Relaxed structures: Cd2HgZnS4

One point defect at a time was put into Cd2HgZnS4: Cd-on-Zn antisite; Hg-on-Cd antisite (site 2 of 2). The perfect cell has 32 atoms. Its lattice was held, and the atoms relaxed.

Cd2HgZnS4 (P3m1), relaxed in PBEsol (VASP):
{"group": "P3m1", "cell": {"a": 4.04, "c": 13.326}, "sites": [["Cd", "1a", 0, 0, 0.5085], ["Cd", "1a", 0, 0, 0.9893], ["Hg", "1b", "1/3", "2/3", 0.2472], ["S", "1a", 0, 0, 0.32], ["S", "1a", 0, 0, 0.7998], ["S", "1b", "1/3", "2/3", 0.058], ["S", "1c", "2/3", "1/3", 0.5766], ["Zn", "1c", "2/3", "1/3", 0.7507]]}

A neutral Cd-on-Zn antisite in Cd2HgZnS4 (P3m1), 32-atom cell, relaxed in PBEsol (VASP):
{"group": "P3m1", "cell": {"a": 8.081, "c": 13.326}, "sites": [["Cd", "1a", 0, 0, 0.2474], ["Cd", "1b", "1/3", "2/3", 0.0126], ["Cd", "1b", "1/3", "2/3", 0.4913], ["Cd", "3d", 0.336, 0.168, 0.0075], ["Cd", "3d", 0.3372, 0.1686, 0.4937], ["Hg", "1c", "2/3", "1/3", 0.75], ["Hg", "3d", 0.1674, 0.3348, 0.7535], ["S", "1a", 0, 0, 0.4349], ["S", "1b", "1/3", "2/3", 0.2018], ["S", "1b", "1/3", "2/3", 0.6797], ["S", "1c", "2/3", "1/3", 0.9383], ["S", "3d", 0.1672, 0.3344, 0.9425], ["S", "3d", 0.3324, 0.1662, 0.6817], ["S", "3d", 0.3507, 0.1754, 0.1961], ["S", "3d", 0.5, 0, 0.4235], ["Zn", "3d", 0.5006, 0.0011, 0.2495]]}

A neutral Hg-on-Cd antisite (site 2 of 2) in Cd2HgZnS4 (P3m1), 32-atom cell, relaxed in PBEsol (VASP):
{"group": "P3m1", "cell": {"a": 8.081, "c": 13.326}, "sites": [["Cd", "1a", 0, 0, 0.4912], ["Cd", "3d", 0.0002, 0.5001, 0.0105], ["Cd", "3d", 0.5001, 0.0002, 0.4916], ["Hg", "1a", 0, 0, 0.0135], ["Hg", "1b", "1/3", "2/3", 0.7528], ["Hg", "3d", 0.333, 0.1665, 0.7524], ["S", "1a", 0, 0, 0.2028], ["S", "1a", 0, 0, 0.6796], ["S", "1b", "1/3", "2/3", 0.9419], ["S", "1c", "2/3", "1/3", 0.4232], ["S", "3d", 0, 0.5, 0.1999], ["S", "3d", 0.0001, 0.5001, 0.6799], ["S", "3d", 0.1668, 0.3336, 0.4235], ["S", "3d", 0.3346, 0.1673, 0.9413], ["Zn", "1c", "2/3", "1/3", 0.2493], ["Zn", "3d", 0.1673, 0.3347, 0.2495]]}
